Monoclinic Ga4AlBN4Sb2 from first principles

Ga4AlBN4Sb2 was derived from Ga2BAs2Sb (Imm2; itself made from GaAs by substitution) by replacing 50% of the B by Al in an ordered pattern, then replacing As by N.

How was it computed?
The geometry is from r2SCAN (500 eV cutoff) under symmetry constraints. Values from PBEsol follow a separate relaxation.

Computing times, on virtual CPUs of a shared AMD EPYC server
Method | k-points | One run
r2SCAN | 5×5×5 | 91 s on 1 CPU
PBEsol | 5×5×5 | 56 s on 1 CPU
r2SCAN+SOC | 5×5×5 | 2.5 min on 2 CPUs
HSE06 | 5×5×5 | 2.1 min on 4 CPUs
HSEsol | 5×5×5 | 2.1 min on 4 CPUs
One run is the wall time to compute the 12-atom cell from scratch, at fixed geometry with those k-points, plus any analysis of its bands, orbitals and charges, which differs between methods.

The density of states is a broadened average over interpolated bands, and can be 20% or more from the value at the Fermi level itself.

Where are the atoms?
The crystal is monoclinic (Cm). Its primitive cell in fractional coordinates:
a, b, c = 5.892, 5.892, 6.099 Å; α, β, γ = 100.89°, 79.11°, 62.62°
Al 0.0589 0.9411 0.0608
B 0.5484 0.4516 0.5505
Ga 0.2853 0.3304 0.9726
Ga 0.7729 0.8242 0.4749
Ga 0.1758 0.2271 0.4749
Ga 0.6696 0.7147 0.9726
N 0.4614 0.2449 0.6148
N 0.9501 0.6993 0.1196
N 0.7551 0.5386 0.6148
N 0.3007 0.0499 0.1196
Sb 0.6239 0.3761 0.153
Sb 0.148 0.852 0.6221

What does the calculation predict?
Property | Method and value
Formation energy (eV/atom) | r2SCAN gives −0.111, PBEsol gives −0.105
Volume per atom (Å³) | r2SCAN gives 14.60, PBEsol gives 14.42
Density of states within 0.4 eV of E_F (states/eV per atom) | r2SCAN gives 0.14, PBEsol gives 0.20

It has no band gap in r2SCAN. It has none in HSE06 or HSEsol either. The machine-learned potential SevenNet-l3i5 has no result, as it relaxes the crystal to another structure.